Relaxed structures: Ti7As2S2

In Ti7As2S2, one S atom in 6 was replaced by O, Cl or Se. All runs used one cell of 33 atoms, in which the atoms and the lattice relaxed.

Ti7As2S2 (Imm2), relaxed in r2SCAN:
{"group": "Imm2", "cell": {"a": 3.357, "b": 12.974, "c": 7.733}, "sites": [["As", "2a", 0, 0, 0.3313], ["As", "2b", 0, 0.5, 0.2425], ["S", "4d", 0, 0.2406, 0.0738], ["Ti", "2a", 0, 0, 0.9999], ["Ti", "4d", 0, 0.121, 0.5917], ["Ti", "4d", 0, 0.3199, 0.374], ["Ti", "4d", 0, 0.3493, 0.7657]]}

Ti7As2S2 (Imm2), relaxed in PBEsol:
{"group": "Imm2", "cell": {"a": 3.32, "b": 12.873, "c": 7.663}, "sites": [["As", "2a", 0, 0, 0.3332], ["As", "2b", 0, 0.5, 0.2416], ["S", "4d", 0, 0.2397, 0.0737], ["Ti", "2a", 0, 0, 0], ["Ti", "4d", 0, 0.1221, 0.5926], ["Ti", "4d", 0, 0.3199, 0.3736], ["Ti", "4d", 0, 0.3492, 0.7649]]}

Ti7As2S2 (Imm2), relaxed in r2SCAN+rVV10:
{"group": "Imm2", "cell": {"a": 3.348, "b": 12.941, "c": 7.714}, "sites": [["As", "2a", 0, 0, 0.6685], ["As", "2b", 0, 0.5, 0.7578], ["S", "4d", 0, 0.2403, 0.9262], ["Ti", "2a", 0, 0, 0], ["Ti", "4d", 0, 0.1211, 0.4083], ["Ti", "4d", 0, 0.32, 0.6261], ["Ti", "4d", 0, 0.3494, 0.2342]]}

Ti7As2S2 (Imm2), relaxed in HSE06:
{"group": "Imm2", "cell": {"a": 3.328, "b": 12.906, "c": 7.691}, "sites": [["As", "2a", 0, 0, 0.7581], ["As", "2b", 0, 0.5, 0.668], ["S", "4d", 0, 0.2599, 0.926], ["Ti", "2b", 0, 0.5, 0.9994], ["Ti", "4d", 0, 0.1509, 0.2337], ["Ti", "4d", 0, 0.1802, 0.6264], ["Ti", "4d", 0, 0.3789, 0.409]]}

O substituting for S in Ti7As2S2 (Imm2), 1 in 6, relaxed in r2SCAN:
33
Lattice="0 -0.043 -7.732 4.9799 -6.4411 3.8301 -4.9799 -6.4411 3.8301" pbc="T T T"
Ti 0 -4.195 -4.819
S -1.644 -3.316 -3.318
S 1.644 -3.316 -3.318
Ti 0 -1.518 -3.181
Ti 0 -4.676 -2.078
Ti -3.403 -8.441 -1.898
Ti 3.403 -8.441 -1.898
Ti 0 -8.424 -1.84
Ti -3.26 -4.491 -1.831
Ti 3.26 -4.491 -1.831
As -1.697 -6.508 -1.335
As 1.697 -6.508 -1.335
Ti -1.701 -10.585 -1.063
Ti 1.701 -10.585 -1.063
Ti -1.437 -2.346 -0.904
Ti 1.437 -2.346 -0.904
Ti 0 -12.728 -0.107
S 0 -9.833 0.496
Ti -1.556 -4.822 0.626
Ti 1.556 -4.822 0.626
Ti -1.669 -8.027 0.666
Ti 1.669 -8.027 0.666
O 0 -3.206 1.01
As 0 -6.465 1.844
As -3.298 -6.428 1.819
As 3.298 -6.428 1.819
As 0 -12.842 2.463
Ti 0 -8.8 2.814
Ti -1.691 -6.638 3.833
Ti 1.691 -6.638 3.833
S -1.698 -9.495 4.371
S 1.698 -9.495 4.371
Ti 0 -11.282 4.482

O substituting for S in Ti7As2S2 (Imm2), 1 in 6, relaxed in PBEsol:
33
Lattice="0 -0.0388 -7.6571 4.9256 -6.3944 3.7962 -4.9256 -6.3944 3.7962" pbc="T T T"
Ti 0 -4.159 -4.785
S -1.623 -3.308 -3.281
S 1.623 -3.308 -3.281
Ti 0 -1.525 -3.146
Ti 0 -4.646 -2.053
Ti -3.37 -8.374 -1.884
Ti 3.37 -8.374 -1.884
Ti 0 -8.356 -1.824
Ti -3.225 -4.456 -1.816
Ti 3.225 -4.456 -1.816
As -1.684 -6.459 -1.299
As 1.684 -6.459 -1.299
Ti -1.687 -10.503 -1.05
Ti 1.687 -10.503 -1.05
Ti -1.422 -2.333 -0.892
Ti 1.422 -2.333 -0.892
Ti 0 -12.615 -0.095
S 0 -9.776 0.493
Ti -1.544 -4.773 0.634
Ti 1.544 -4.773 0.634
Ti -1.653 -7.985 0.675
Ti 1.653 -7.985 0.675
O 0 -3.156 0.941
As -3.263 -6.383 1.8
As 0 -6.419 1.822
As 3.263 -6.383 1.8
As 0 -12.745 2.462
Ti 0 -8.735 2.788
Ti -1.67 -6.583 3.803
Ti 1.67 -6.583 3.803
S -1.677 -9.413 4.33
S 1.677 -9.413 4.33
Ti 0 -11.187 4.455

O substituting for S in Ti7As2S2 (Imm2), 1 in 6, relaxed in r2SCAN+rVV10:
33
Lattice="0 -0.0444 -7.7101 4.9652 -6.4253 3.8179 -4.9652 -6.4253 3.8179" pbc="T T T"
Ti 0 -4.185 -4.813
S -1.638 -3.313 -3.308
S 1.638 -3.313 -3.308
Ti 0 -1.518 -3.173
Ti 0 -4.671 -2.073
Ti -3.394 -8.419 -1.894
Ti 3.394 -8.419 -1.894
Ti 0 -8.405 -1.834
Ti -3.25 -4.482 -1.826
Ti 3.25 -4.482 -1.826
As -1.693 -6.494 -1.329
As 1.693 -6.494 -1.329
Ti -1.699 -10.562 -1.063
Ti 1.699 -10.562 -1.063
Ti -1.427 -2.343 -0.897
Ti 1.427 -2.343 -0.897
Ti 0 -12.693 -0.107
S 0 -9.815 0.492
Ti -1.553 -4.81 0.623
Ti 1.553 -4.81 0.623
Ti -1.665 -8.012 0.666
Ti 1.665 -8.012 0.666
O 0 -3.186 0.982
As -3.289 -6.415 1.812
As 0 -6.45 1.835
As 3.289 -6.415 1.812
As 0 -12.811 2.456
Ti 0 -8.779 2.803
Ti -1.686 -6.618 3.822
Ti 1.686 -6.618 3.822
S -1.693 -9.47 4.357
S 1.693 -9.47 4.357
Ti 0 -11.254 4.469

O substituting for S in Ti7As2S2 (Imm2), 1 in 6, relaxed in HSE06:
33
Lattice="0 -0.043 -7.6854 4.9441 -6.411 3.8068 -4.9441 -6.411 3.8068" pbc="T T T"
Ti 0 -4.177 -4.792
S -1.63 -3.299 -3.302
S 1.63 -3.299 -3.302
Ti 0 -1.506 -3.168
Ti 0 -4.658 -2.08
Ti -3.371 -8.405 -1.875
Ti 3.371 -8.405 -1.875
Ti 0 -8.393 -1.816
Ti -3.231 -4.465 -1.812
Ti 3.231 -4.465 -1.812
As -1.682 -6.479 -1.321
As 1.682 -6.479 -1.321
Ti -1.687 -10.535 -1.061
Ti 1.687 -10.535 -1.061
Ti -1.425 -2.334 -0.9
Ti 1.425 -2.334 -0.9
Ti 0 -12.653 -0.107
S 0 -9.796 0.498
Ti -1.551 -4.801 0.613
Ti 1.551 -4.801 0.613
Ti -1.657 -7.996 0.657
Ti 1.657 -7.996 0.657
O 0 -3.189 1.003
As -3.275 -6.397 1.803
As 0 -6.437 1.825
As 3.275 -6.397 1.803
As 0 -12.778 2.449
Ti 0 -8.762 2.796
Ti -1.681 -6.612 3.815
Ti 1.681 -6.612 3.815
Ti 0 -11.224 4.448
S -1.684 -9.447 4.351
S 1.684 -9.447 4.351

Cl substituting for S in Ti7As2S2 (Imm2), 1 in 6, relaxed in r2SCAN:
33
Lattice="0 -0.0394 -7.7623 5.0297 -6.4643 3.8481 -5.0297 -6.4643 3.8481" pbc="T T T"
Ti 0 -4.212 -4.831
S -1.683 -3.345 -3.336
S 1.683 -3.345 -3.336
Ti 0 -1.566 -3.17
Ti 0 -4.627 -2.004
Ti -3.328 -4.536 -1.851
Ti 3.328 -4.536 -1.851
Ti 0 -8.452 -1.844
Ti -3.331 -8.439 -1.802
Ti 3.331 -8.439 -1.802
As -1.68 -6.507 -1.335
As 1.68 -6.507 -1.335
Ti -1.684 -10.634 -1.035
Ti 1.684 -10.634 -1.035
Ti -1.63 -2.353 -0.999
Ti 1.63 -2.353 -0.999
Ti 0 -12.856 -0.082
S 0 -9.857 0.516
Ti -1.675 -8.052 0.679
Ti 1.675 -8.052 0.679
Ti -1.68 -4.905 0.668
Ti 1.68 -4.905 0.668
Cl 0 -3.058 0.657
As -3.35 -6.464 1.847
As 0 -6.472 1.842
As 3.35 -6.464 1.847
As 0 -12.942 2.498
Ti 0 -8.821 2.839
Ti -1.682 -6.583 3.851
Ti 1.682 -6.583 3.851
S -1.69 -9.534 4.411
S 1.69 -9.534 4.411
Ti 0 -11.35 4.518

Cl substituting for S in Ti7As2S2 (Imm2), 1 in 6, relaxed in PBEsol:
33
Lattice="0 -0.0246 -7.6848 4.972 -6.4211 3.8217 -4.972 -6.4211 3.8217" pbc="T T T"
Ti 0 -4.16 -4.793
S -1.661 -3.337 -3.293
S 1.661 -3.337 -3.293
Ti 0 -1.568 -3.134
Ti 0 -4.571 -1.941
Ti -3.304 -8.373 -1.794
Ti 0 -8.381 -1.825
Ti 3.304 -8.373 -1.794
Ti -3.295 -4.495 -1.824
Ti 3.295 -4.495 -1.824
As -1.662 -6.451 -1.295
As 1.662 -6.451 -1.295
Ti -1.667 -10.548 -1.011
Ti 1.667 -10.548 -1.011
Ti -1.615 -2.329 -0.98
Ti 1.615 -2.329 -0.98
Ti 0 -12.752 -0.05
S 0 -9.799 0.529
Cl 0 -3.046 0.622
Ti -1.656 -8.007 0.691
Ti 1.656 -8.007 0.691
Ti -1.656 -4.856 0.685
Ti 1.656 -4.856 0.685
As -3.312 -6.421 1.834
As 0 -6.43 1.832
As 3.312 -6.421 1.834
As 0 -12.844 2.515
Ti 0 -8.755 2.828
Ti -1.661 -6.501 3.827
Ti 1.661 -6.501 3.827
S -1.668 -9.472 4.378
S 1.668 -9.472 4.378
Ti 0 -11.263 4.507

Cl substituting for S in Ti7As2S2 (Imm2), 1 in 6, relaxed in r2SCAN+rVV10:
33
Lattice="0 -0.0348 -7.7426 5.0139 -6.4501 3.842 -5.0139 -6.4501 3.842" pbc="T T T"
Ti 0 -4.196 -4.822
S -1.677 -3.343 -3.324
S 1.677 -3.343 -3.324
Ti 0 -1.564 -3.162
Ti 0 -4.611 -1.984
Ti -3.324 -8.415 -1.798
Ti 0 -8.428 -1.837
Ti 3.324 -8.415 -1.798
Ti -3.318 -4.524 -1.84
Ti 3.318 -4.524 -1.84
As -1.675 -6.489 -1.325
As 1.675 -6.489 -1.325
Ti -1.68 -10.606 -1.029
Ti 1.68 -10.606 -1.029
Ti -1.624 -2.344 -0.993
Ti 1.624 -2.344 -0.993
Ti 0 -12.821 -0.072
S 0 -9.839 0.52
Ti -1.67 -8.035 0.681
Ti 1.67 -8.035 0.681
Ti -1.673 -4.892 0.671
Ti 1.673 -4.892 0.671
Cl 0 -3.053 0.65
As 0 -6.458 1.84
As -3.339 -6.45 1.844
As 3.339 -6.45 1.844
As 0 -12.91 2.502
Ti 0 -8.799 2.837
Ti -1.677 -6.557 3.847
Ti 1.677 -6.557 3.847
S -1.684 -9.514 4.403
S 1.684 -9.514 4.403
Ti 0 -11.325 4.515

Cl substituting for S in Ti7As2S2 (Imm2), 1 in 6, relaxed in HSE06:
33
Lattice="0 -0.051 -7.7231 4.9933 -6.4195 3.8187 -4.9933 -6.4195 3.8187" pbc="T T T"
Ti 0 -4.199 -4.807
S -1.668 -3.324 -3.329
S 1.668 -3.324 -3.329
Ti 0 -1.553 -3.159
Ti 0 -4.62 -2.039
Ti -3.305 -8.393 -1.788
Ti 0 -8.407 -1.832
Ti 3.305 -8.393 -1.788
Ti -3.294 -4.513 -1.849
Ti 3.294 -4.513 -1.849
As -1.667 -6.475 -1.329
As 1.667 -6.475 -1.329
Ti -1.671 -10.569 -1.048
Ti 1.671 -10.569 -1.048
Ti -1.607 -2.346 -1.003
Ti 1.607 -2.346 -1.003
Ti 0 -12.762 -0.101
S 0 -9.805 0.498
Ti -1.664 -4.866 0.644
Ti 1.664 -4.866 0.644
Ti -1.663 -8.009 0.66
Ti 1.663 -8.009 0.66
Cl 0 -3.008 0.676
As -3.323 -6.419 1.824
As 0 -6.432 1.818
As 3.323 -6.419 1.824
As 0 -12.857 2.469
Ti 0 -8.771 2.804
Ti -1.672 -6.571 3.828
Ti 1.672 -6.571 3.828
S -1.678 -9.448 4.38
S 1.678 -9.448 4.38
Ti 0 -11.264 4.469

Se substituting for S in Ti7As2S2 (Imm2), 1 in 6, relaxed in r2SCAN:
33
Lattice="0 -0.02 -7.76 5.0669 -6.4787 3.8632 -5.0669 -6.4787 3.8632" pbc="T T T"
As 0 -0.037 -5.185
Ti 0 -4.182 -4.826
S -1.703 -3.349 -3.332
S 1.703 -3.349 -3.332
Ti 0 -1.581 -3.168
Ti -3.395 -4.559 -1.868
Ti 3.395 -4.559 -1.868
Ti 0 -4.543 -1.886
Ti -3.326 -8.439 -1.773
Ti 0 -8.447 -1.826
Ti 3.326 -8.439 -1.773
As -1.676 -6.478 -1.329
As 1.676 -6.478 -1.329
Ti -1.678 -10.65 -0.991
Ti 1.678 -10.65 -0.991
Ti -1.772 -2.347 -1.03
Ti 1.772 -2.347 -1.03
Ti 0 -0.083 0.001
S 0 -9.826 0.539
Se 0 -3.05 0.554
Ti -1.679 -8.041 0.694
Ti 1.679 -8.041 0.694
Ti -1.737 -4.927 0.702
Ti 1.737 -4.927 0.702
As -3.386 -6.485 1.875
As 0 -6.465 1.857
As 3.386 -6.485 1.875
Ti 0 -8.82 2.876
Ti -1.678 -6.517 3.858
Ti 1.678 -6.517 3.858
S -1.677 -9.573 4.451
S 1.677 -9.573 4.451
Ti 0 -11.395 4.558

Se substituting for S in Ti7As2S2 (Imm2), 1 in 6, relaxed in PBEsol:
33
Lattice="0 -0.0152 -7.6912 5.0089 -6.4325 3.8328 -5.0089 -6.4325 3.8328" pbc="T T T"
As 0 -0.033 -5.125
Ti 0 -4.146 -4.787
S -1.685 -3.338 -3.3
S 1.685 -3.338 -3.3
Ti 0 -1.583 -3.132
Ti 0 -4.503 -1.865
Ti -3.284 -8.374 -1.762
Ti 0 -8.383 -1.815
Ti 3.284 -8.374 -1.762
Ti -3.356 -4.522 -1.85
Ti 3.356 -4.522 -1.85
As -1.655 -6.426 -1.298
As 1.655 -6.426 -1.298
Ti -1.658 -10.569 -0.981
Ti 1.658 -10.569 -0.981
Ti -1.754 -2.328 -1.022
Ti 1.754 -2.328 -1.022
Ti 0 -0.077 0.002
S 0 -9.771 0.542
Se 0 -3.014 0.548
Ti -1.658 -7.996 0.697
Ti 1.658 -7.996 0.697
Ti -1.713 -4.878 0.707
Ti 1.713 -4.878 0.707
As 0 -6.419 1.839
As -3.347 -6.44 1.854
As 3.347 -6.44 1.854
Ti 0 -8.756 2.854
Ti -1.66 -6.459 3.829
Ti 1.66 -6.459 3.829
S -1.657 -9.502 4.413
S 1.657 -9.502 4.413
Ti 0 -11.301 4.532

Se substituting for S in Ti7As2S2 (Imm2), 1 in 6, relaxed in r2SCAN+rVV10:
33
Lattice="0 -0.0209 -7.7437 5.0519 -6.4609 3.8542 -5.0519 -6.4609 3.8542" pbc="T T T"
As 0 -0.037 -5.172
Ti 0 -4.171 -4.82
S -1.698 -3.346 -3.326
S 1.698 -3.346 -3.326
Ti 0 -1.58 -3.16
Ti -3.385 -4.549 -1.864
Ti 0 -4.531 -1.879
Ti 3.385 -4.549 -1.864
Ti -3.317 -8.414 -1.771
Ti 0 -8.423 -1.821
Ti 3.317 -8.414 -1.771
As -1.67 -6.461 -1.324
As 1.67 -6.461 -1.324
Ti -1.673 -10.623 -0.992
Ti 1.673 -10.623 -0.992
Ti -1.767 -2.342 -1.03
Ti 1.767 -2.342 -1.03
Ti 0 -0.083 0.002
S 0 -9.806 0.537
Se 0 -3.036 0.551
Ti -1.673 -8.022 0.693
Ti 1.673 -8.022 0.693
Ti -1.731 -4.911 0.699
Ti 1.731 -4.911 0.699
As -3.376 -6.468 1.868
As 3.376 -6.468 1.868
As 0 -6.447 1.851
Ti 0 -8.796 2.867
Ti -1.674 -6.497 3.851
Ti 1.674 -6.497 3.851
S -1.671 -9.543 4.44
S 1.671 -9.543 4.44
Ti 0 -11.362 4.547

Se substituting for S in Ti7As2S2 (Imm2), 1 in 6, relaxed in HSE06:
33
Lattice="0 -0.0362 -7.721 5.0293 -6.4312 3.8301 -5.0293 -6.4312 3.8301" pbc="T T T"
As 0 -0.051 -5.151
Ti 0 -4.169 -4.808
S -1.691 -3.327 -3.328
S 1.691 -3.327 -3.328
Ti 0 -1.578 -3.156
Ti -3.37 -4.545 -1.892
Ti 0 -4.524 -1.898
Ti 3.37 -4.545 -1.892
Ti -3.307 -8.393 -1.762
Ti 0 -8.402 -1.81
Ti 3.307 -8.393 -1.762
As -1.663 -6.445 -1.328
As 1.663 -6.445 -1.328
Ti -1.667 -10.588 -1.007
Ti 1.667 -10.588 -1.007
Ti -1.756 -2.342 -1.038
Ti 1.756 -2.342 -1.038
Ti 0 -0.101 0.008
S 0 -9.755 0.505
Se 0 -3.013 0.553
Ti -1.668 -7.99 0.673
Ti 1.668 -7.99 0.673
Ti -1.729 -4.886 0.679
Ti 1.729 -4.886 0.679
As -3.363 -6.44 1.849
As 0 -6.419 1.831
As 3.363 -6.44 1.849
Ti 0 -8.769 2.832
Ti -1.666 -6.505 3.832
Ti 1.666 -6.505 3.832
S -1.665 -9.469 4.421
S 1.665 -9.469 4.421
Ti 0 -11.304 4.501
